Relaxed structures: CaSe

In CaSe, a fraction x of the Ca atoms was replaced by Pb. Every composition used one cell of 8 atoms with 4 of these sites, and the atoms and the lattice relaxed.

CaSe (Fm-3m), relaxed in vdW-DF-C09 (SIESTA):
{"group": "Fm-3m", "cell": {"a": 5.873}, "sites": [["Ca", "4a", 0, 0, 0], ["Se", "4b", 0, 0, 0.5]]}

Ca3PbSe4 (Pm-3m), relaxed in vdW-DF-C09 (SIESTA):
{"group": "Pm-3m", "cell": {"a": 5.959}, "sites": [["Ca", "3c", 0, 0.5, 0.5], ["Pb", "1a", 0, 0, 0], ["Se", "1b", 0.5, 0.5, 0.5], ["Se", "3d", 0, 0, 0.5]]}

CaPbSe2 (P4/mmm), relaxed in PBEsol (VASP):
{"group": "P4/mmm", "cell": {"a": 4.247, "c": 6.0}, "sites": [["Ca", "1d", 0.5, 0.5, 0.5], ["Pb", "1a", 0, 0, 0], ["Se", "1b", 0, 0, 0.5], ["Se", "1c", 0.5, 0.5, 0]]}

CaPbSe2 (P4/mmm), relaxed in vdW-DF-C09 (SIESTA):
{"group": "P4/mmm", "cell": {"a": 4.267, "c": 6.028}, "sites": [["Ca", "1d", 0.5, 0.5, 0.5], ["Pb", "1a", 0, 0, 0], ["Se", "1b", 0, 0, 0.5], ["Se", "1c", 0.5, 0.5, 0]]}

CaPb3Se4 (Pm-3m), relaxed in PBE (GPAW):
{"group": "Pm-3m", "cell": {"a": 6.157}, "sites": [["Ca", "1b", 0.5, 0.5, 0.5], ["Pb", "3d", 0, 0, 0.5], ["Se", "1a", 0, 0, 0], ["Se", "3c", 0, 0.5, 0.5]]}

CaPb3Se4 (Pm-3m), relaxed in vdW-DF-C09 (SIESTA):
{"group": "Pm-3m", "cell": {"a": 6.094}, "sites": [["Ca", "1b", 0.5, 0.5, 0.5], ["Pb", "3d", 0, 0, 0.5], ["Se", "1a", 0, 0, 0], ["Se", "3c", 0, 0.5, 0.5]]}

PbSe (Fm-3m), relaxed in vdW-DF-C09 (SIESTA):
{"group": "Fm-3m", "cell": {"a": 6.148}, "sites": [["Pb", "4a", 0, 0, 0], ["Se", "4b", 0, 0, 0.5]]}
